Relaxed structures: Ti4Rh5Cu

One point defect at a time was put into Ti4Rh5Cu: Cu vacancy; Rh vacancy (site 1 of 3). The perfect cell has 40 atoms. Its lattice was held, and the atoms relaxed.

Ti4Rh5Cu (P4/mmm), relaxed in r2SCAN:
{"group": "P4/mmm", "cell": {"a": 3.129, "c": 14.621}, "sites": [["Cu", "1b", 0, 0, 0.5], ["Rh", "1c", 0.5, 0.5, 0], ["Rh", "2h", 0.5, 0.5, 0.204], ["Rh", "2h", 0.5, 0.5, 0.4021], ["Ti", "2g", 0, 0, 0.1033], ["Ti", "2g", 0, 0, 0.315]]}

A neutral Cu vacancy in Ti4Rh5Cu (P4/mmm), 40-atom cell, relaxed in r2SCAN:
{"group": "I4/mmm", "cell": {"a": 6.258, "c": 29.242}, "sites": [["Cu", "2b", 0, 0, 0.5], ["Cu", "4c", 0, 0.5, 0], ["Rh", "8f", 0.25, 0.25, 0.25], ["Rh", "16m", 0.2478, 0.2478, 0.0479], ["Rh", "16m", 0.2498, 0.2498, 0.1475], ["Ti", "4e", 0, 0, 0.0907], ["Ti", "4e", 0, 0, 0.1979], ["Ti", "4e", 0, 0, 0.3023], ["Ti", "4e", 0, 0, 0.4092], ["Ti", "8g", 0, 0.5, 0.0916], ["Ti", "8g", 0, 0.5, 0.1979]]}

A neutral Cu vacancy in Ti4Rh5Cu (P4/mmm), 40-atom cell, relaxed in PBEsol:
{"group": "I4/mmm", "cell": {"a": 6.228, "c": 28.995}, "sites": [["Cu", "2b", 0, 0, 0.5], ["Cu", "4c", 0, 0.5, 0], ["Rh", "8f", 0.25, 0.25, 0.25], ["Rh", "16m", 0.247, 0.247, 0.0477], ["Rh", "16m", 0.25, 0.25, 0.1474], ["Ti", "4e", 0, 0, 0.0913], ["Ti", "4e", 0, 0, 0.198], ["Ti", "4e", 0, 0, 0.3022], ["Ti", "4e", 0, 0, 0.4092], ["Ti", "8g", 0, 0.5, 0.0919], ["Ti", "8g", 0, 0.5, 0.198]]}

A neutral Rh vacancy (site 1 of 3) in Ti4Rh5Cu (P4/mmm), 40-atom cell, relaxed in r2SCAN:
{"group": "I4/mmm", "cell": {"a": 6.258, "c": 29.242}, "sites": [["Cu", "8f", 0.25, 0.25, 0.25], ["Rh", "2b", 0, 0, 0.5], ["Rh", "4c", 0, 0.5, 0], ["Rh", "4e", 0, 0, 0.1018], ["Rh", "4e", 0, 0, 0.201], ["Rh", "4e", 0, 0, 0.2996], ["Rh", "4e", 0, 0, 0.3997], ["Rh", "8g", 0, 0.5, 0.1018], ["Rh", "8g", 0, 0.5, 0.2009], ["Ti", "16m", 0.2441, 0.2441, 0.0505], ["Ti", "16m", 0.2494, 0.2494, 0.3429]]}

A neutral Rh vacancy (site 1 of 3) in Ti4Rh5Cu (P4/mmm), 40-atom cell, relaxed in PBEsol:
{"group": "I4/mmm", "cell": {"a": 6.228, "c": 28.995}, "sites": [["Cu", "8f", 0.25, 0.25, 0.25], ["Rh", "2b", 0, 0, 0.5], ["Rh", "4c", 0, 0.5, 0], ["Rh", "4e", 0, 0, 0.1023], ["Rh", "4e", 0, 0, 0.2013], ["Rh", "4e", 0, 0, 0.2996], ["Rh", "4e", 0, 0, 0.3999], ["Rh", "8g", 0, 0.5, 0.1018], ["Rh", "8g", 0, 0.5, 0.201], ["Ti", "16m", 0.2438, 0.2438, 0.0503], ["Ti", "16m", 0.2494, 0.2494, 0.3431]]}
